Relaxed structures: Ca4RuO6

In Ca4RuO6, a fraction x of the Ca atoms was replaced by Zn. Every composition used one cell of 22 atoms with 8 of these sites, and the atoms and the lattice relaxed.

Ca4RuO6 (R-3c), spin-polarized, relaxed in PBEsol (VASP):
{"group": "R-3c", "cell": {"a": 9.269, "c": 11.069}, "sites": [["Ca", "6a", 0, 0, 0.25], ["Ca", "18e", 0, 0.3611, 0.25], ["O", "36f", 0.0308, 0.1907, 0.3964], ["Ru", "6b", 0, 0, 0]]}

Ca7ZnRu2O12 (R32), spin-polarized, relaxed in PBEsol (VASP):
{"group": "R32", "cell": {"a": 9.204, "c": 10.976}, "sites": [["Ca", "3b", 0, 0, 0.5], ["Ca", "9d", 0, 0.3575, 0], ["Ca", "9e", 0, 0.6355, 0.5], ["O", "18f", 0.0255, 0.1826, 0.1382], ["O", "18f", 0.0284, 0.8387, 0.6464], ["Ru", "6c", 0, 0, 0.2487], ["Zn", "3a", 0, 0, 0]]}

Ca3Zn5Ru2O12 (R32), spin-polarized, unstable to distortion according to a learned potential, relaxed in PBEsol (VASP):
{"group": "R32", "cell": {"a": 9.036, "c": 10.838}, "sites": [["Ca", "9e", 0, 0.6411, 0.5], ["O", "18f", 0.0329, 0.1849, 0.1394], ["O", "18f", 0.0769, 0.8749, 0.6379], ["Ru", "6c", 0, 0, 0.2513], ["Zn", "3a", 0, 0, 0], ["Zn", "3b", 0, 0, 0.5], ["Zn", "9d", 0, 0.3166, 0]]}

CaZn3RuO6 (R-3c), spin-polarized, unstable to distortion according to a learned potential, relaxed in PBEsol (VASP):
{"group": "R-3c", "cell": {"a": 9.091, "c": 11.148}, "sites": [["Ca", "6a", 0, 0, 0.25], ["O", "36f", 0.0939, 0.2067, 0.4003], ["Ru", "6b", 0, 0, 0], ["Zn", "18e", 0, 0.3226, 0.25]]}

Zn4RuO6 (R-3c), spin-polarized, relaxed in PBEsol (VASP):
{"group": "R-3c", "cell": {"a": 9.127, "c": 10.642}, "sites": [["O", "36f", 0.0974, 0.1969, 0.3876], ["Ru", "6b", 0, 0, 0], ["Zn", "6a", 0, 0, 0.25], ["Zn", "18e", 0, 0.297, 0.25]]}
